Cd4Zn3SeTe6 (R3m)

The starting structure is that of CdTe (F-43m), with 1/7 of the Te replaced by Se and 3/7 of the Cd replaced by Zn in one ordered arrangement.

How was it computed?
Quantum ESPRESSO relaxed the cell in PBE, with GBRV 1.5 ultrasoft PBE pseudopotentials, cutoffs of 45 Ry for the orbitals and 360 Ry for the density, and Gaussian smearing of 0.02 eV. That geometry also served for the hybrid HSEsol (VASP) and PBEsol+U (VASP; U = 7.5 eV on Zn d).

Computing times, on virtual CPUs of a shared server
Method | k-points | One run
PBE (Quantum ESPRESSO) | 6×6×6 | 5 min on 16 CPUs
PBEsol+U (VASP) | 6×6×6 | not given
HSEsol (VASP) | 3×3×3 | not given
One run is the wall time to compute the 14-atom cell from scratch, at fixed geometry with those k-points, plus any analysis of its bands, orbitals and charges, which differs between methods.

Spin-orbit coupling is left out of the properties listed below, though the crystal holds Te.

Where are the atoms?
The crystal is trigonal (R3m). Its primitive cell in POSCAR format:
Cd4Zn3SeTe6
1.0
-4.5054 0 0
2.2527 -3.9018 0
2.2527 1.3006 25.8574
Zn Se Cd Te
3 1 4 6
Direct
0.0036 0.0018 0.0054
0.1448 0.5724 0.7173
0.4273 0.7136 0.1409
0.2105 0.1053 0.3158
0.573 0.2865 0.8595
0.7144 0.8572 0.5716
0.2795 0.1398 0.4193
0.8559 0.428 0.2839
0.9346 0.9673 0.9018
0.4994 0.2497 0.7492
0.0758 0.5379 0.6138
0.641 0.8205 0.4615
0.7819 0.391 0.1729
0.3581 0.6791 0.0372

What does the calculation predict?
Property | Method and value
Band gap (eV) | PBE gives 0.44, HSEsol gives 1.17, PBEsol+U gives 0.42
Formation energy (eV/atom) | PBE gives −0.459
Volume per atom (Å³) | PBE gives 32.47
Harmonic-mean electron mass (m_e) | PBEsol+U gives 0.060

In PBE the gap is direct; the valence edge is mainly Te p. The machine-learned potential PET-MAD-S 1.6 disagrees on the formation energy, giving −0.595 eV/atom.

What is known of its stability?
At 0 K, the machine-learned potential PET-MAD-S 1.6 finds no imaginary vibration in a supercell of 56 atoms.